Relaxed structures: ScNbZr2F6

Hydrostatic pressure was applied to ScNbZr2F6. The atoms and the lattice relaxed at each pressure.

ScNbZr2F6 (Amm2), unstable to distortion according to a learned potential, relaxed in rVV10 (doubtful):
{"group": "Amm2", "cell": {"a": 5.629, "b": 3.15, "c": 17.813}, "sites": [["F", "2a", 0, 0, 0.312], ["F", "2b", 0.5, 0, 0.6086], ["F", "4c", 0.2126, 0, 0.1872], ["F", "4c", 0.2938, 0, 0.8212], ["Nb", "2b", 0.5, 0, 0.3939], ["Sc", "2a", 0, 0, 0.7262], ["Zr", "2a", 0, 0, 0.9138], ["Zr", "2b", 0.5, 0, 0.0287]]}

ScNbZr2F6 (Amm2), at 1.5 GPa, relaxed in rVV10:
{"group": "Amm2", "cell": {"a": 5.879, "b": 3.228, "c": 14.838}, "sites": [["F", "2a", 0, 0, 0.3017], ["F", "2b", 0.5, 0, 0.662], ["F", "4c", 0.1915, 0, 0.1486], ["F", "4c", 0.2868, 0, 0.8165], ["Nb", "2b", 0.5, 0, 0.4059], ["Sc", "2a", 0, 0, 0.7085], ["Zr", "2a", 0, 0, 0.9255], ["Zr", "2b", 0.5, 0, 0.0662]]}

ScNbZr2F6 (Amm2), at 3 GPa, relaxed in rVV10:
{"group": "Amm2", "cell": {"a": 5.867, "b": 3.216, "c": 14.705}, "sites": [["F", "2a", 0, 0, 0.3025], ["F", "2b", 0.5, 0, 0.663], ["F", "4c", 0.1913, 0, 0.1482], ["F", "4c", 0.2867, 0, 0.8159], ["Nb", "2b", 0.5, 0, 0.4052], ["Sc", "2a", 0, 0, 0.7083], ["Zr", "2a", 0, 0, 0.9267], ["Zr", "2b", 0.5, 0, 0.0662]]}

ScNbZr2F6 (Amm2), at 6 GPa, relaxed in rVV10 (doubtful):
{"group": "Amm2", "cell": {"a": 5.909, "b": 3.174, "c": 14.362}, "sites": [["F", "2a", 0, 0, 0.3036], ["F", "2b", 0.5, 0, 0.6665], ["F", "4c", 0.19, 0, 0.1454], ["F", "4c", 0.2858, 0, 0.8161], ["Nb", "2b", 0.5, 0, 0.4029], ["Sc", "2a", 0, 0, 0.7064], ["Zr", "2a", 0, 0, 0.9311], ["Zr", "2b", 0.5, 0, 0.0664]]}
